Computed properties of NaSr2AcTeSe3 (Pm)

NaSr2AcTeSe3 was built from NaSr2AcTe4 (P2/m) by replacing 75% of the Te by Se in an ordered pattern.

The geometry is from HSE06 (our DFT code, 590 eV cutoff) under symmetry constraints. Values from r2SCAN (our DFT code) and the machine-learned potential MACE-MPA-0 follow a separate relaxation.

Computing times, on virtual CPUs of a shared AMD EPYC server
Method | k-points | One run
HSE06 (our DFT code) | 2×4×2 | 92 s on 2 CPUs
r2SCAN (our DFT code) | 4×6×4 | 2.8 min on 1 CPU
mBJ (VASP) | 4×6×4 | not given
MACE-MPA-0 | n/a | under 1 s on 1 CPU
One run is the wall time to compute the 8-atom cell from scratch, at fixed geometry with those k-points, plus any analysis of its bands, orbitals and charges, which differs between methods. Semilocal runs correct the energies, forces and stresses of HSE06 (our DFT code) for a coarse k-mesh, and a single run's time leaves them out.

Spin-orbit coupling is left out of the properties listed below, though the crystal holds Ac and Te. The HSE06 k-mesh is coarse, which can put its gap about 0.05 eV off.

{"space_group": "Pm (No. 6)", "abc_angstrom": [7.759, 4.503, 7.819], "angles": [90, 109.99, 90], "sites": [["Na", "1a", 0.0092, 0, 0.0124], ["Sr", "1b", 0.0023, 0.5, 0.4885], ["Sr", "1a", 0.4929, 0, 0.4936], ["Se", "1a", 0.2542, 0, 0.7477], ["Se", "1a", 0.7384, 0, 0.2459], ["Se", "1b", 0.2544, 0.5, 0.2509], ["Te", "1b", 0.7598, 0.5, 0.759], ["Ac", "1b", 0.4889, 0.5, 0.0019]]}

Na has 4 Se at 3.12 to 3.25 and 2 Te at 3.18 Å; Ac has 5 Se at 3.09 to 3.15 and 1 Te at 3.28 Å.

Property | HSE06 | r2SCAN | MACE-MPA-0
Band gap (eV) | 2.05 | 1.69 | n/a
Formation energy (eV/atom) | −1.999 | −2.090 | −1.810
Volume per atom (Å³) | 32.09 | 32.19 | 32.42
Bulk modulus (GPa) | n/a | n/a | 36
Harmonic-mean electron mass (m_e) | n/a | 0.455 | n/a

In HSE06 the gap is direct. LDA in the program VASP disagrees on the band gap, giving 1.05 eV.

At 0 K, HSE06 finds no imaginary vibration at the zone centre. Its HSE06 energy of mixing from NaSr2AcTe4 and NaSr2AcSe4 in the P2/m structure is +4 meV/atom.